Ti2P (Pnma)

This crystal was built from V2P (Pnma) by replacing V by Ti.

Method
The geometry is from PBEsol (GPAW, 550 eV cutoff) under symmetry constraints. Values from the machine-learned potential PET-OMat-S and r2SCAN (VASP) follow a separate relaxation.

Computing times, on virtual CPUs of a shared Intel Xeon server
Method | k-points | One run
PBEsol (GPAW) | 5×10×4 | 2.9 min on 6 CPUs
r2SCAN (VASP) | 5×10×4 | not given
PET-OMat-S | n/a | under 1 s on 1 CPU
PBEsol+DMFT (w2dynamics) | 10×6×4 | not given
One run is the wall time to compute the 12-atom cell from scratch, at fixed geometry with those k-points, plus any analysis of its bands, orbitals and charges, which differs between methods. DMFT's k-points and times are for primitive cells, which can have fewer atoms, and one run covers its bands and all the iterations of its loop.

The formation energy's elemental references include orthorhombic P. The density of states is a broadened average over interpolated bands, and can be 20% or more from the value at the Fermi level itself.

Structure
The crystal is orthorhombic, Pnma (No. 62), with a = 6.415 Å, b = 3.397 Å, c = 7.904 Å. Its sites are P 4c (0.252, 1/4, 0.137); Ti 4c (0.040, 1/4, 0.830), 4c (0.138, 1/4, 0.436).

Stability
At 0 K, PET-OMat-S finds no imaginary vibration in a supercell of 24 atoms.

Properties
Formation energy (eV/atom): PBEsol gives −1.172, PET-OMat-S gives −1.100, r2SCAN gives −1.164
Volume per atom (Å³): PBEsol gives 14.35, PET-OMat-S gives 14.77, r2SCAN gives 14.74
Bulk modulus (GPa): PET-OMat-S gives 152
Density of states within 0.4 eV of E_F (states/eV per atom): PBEsol gives 0.80, r2SCAN gives 0.75

It has no band gap in PBEsol, and the states at the Fermi level are mainly Ti d. Dynamical mean-field theory (PBEsol+DMFT in w2dynamics; U = 3.7 eV and J = 0.57 eV on Ti d; a static U of 2 eV on P p) describes the paramagnet at 600 K. Such results depend on U and J, and some true Mott insulators stay metals. The paramagnet is a Fermi liquid. It has a mass enhancement of 1.2 and no large unscreened d moment.